Crystal record: ScTaP2 (P63/mmc)

This crystal was derived from ScTaN2 (P63/mmc) by replacing N by P.

Quantum ESPRESSO relaxed the cell in PBEsol, with GBRV 1.5 ultrasoft PBEsol pseudopotentials, cutoffs of 50 Ry for the orbitals and 400 Ry for the density, and Gaussian smearing of 0.1 eV. A copy was also relaxed with the machine-learned potential PET-MAD-S 1.6.

Computing times, on virtual CPUs of a shared server
Method | k-points | One run
PBEsol (Quantum ESPRESSO) | 13×13×3 | 2.2 min on 4 CPUs
PET-MAD-S 1.6 | n/a | under 1 s on 1 CPU
One run is the wall time to compute the 8-atom cell from scratch, at fixed geometry with those k-points, plus any analysis of its bands, orbitals and charges, which differs between methods.

The density of states is a broadened average over interpolated bands, and can be 20% or more from the value at the Fermi level itself. The formation energy's elemental references include orthorhombic P.

Hexagonal, P63/mmc (No. 194), with a = 3.537 Å, c = 12.254 Å
P 4f (2/3, 1/3, 0.1299)
Sc 2a (0, 0, 0)
Ta 2c (1/3, 2/3, 1/4)

Method | Formation energy (eV/atom) | Volume per atom (Å³) | Bulk modulus (GPa) | Density of states at E_F (states/eV per atom)
PBEsol | −1.164 | 16.59 | n/a | 0.13
PET-MAD-S 1.6 | −1.199 | 17.12 | 136 | n/a

It has no band gap in PBEsol, and the states at the Fermi level are mainly Ta d and Sc d.

At 0 K, PET-MAD-S 1.6 finds no imaginary vibration in a supercell of 32 atoms.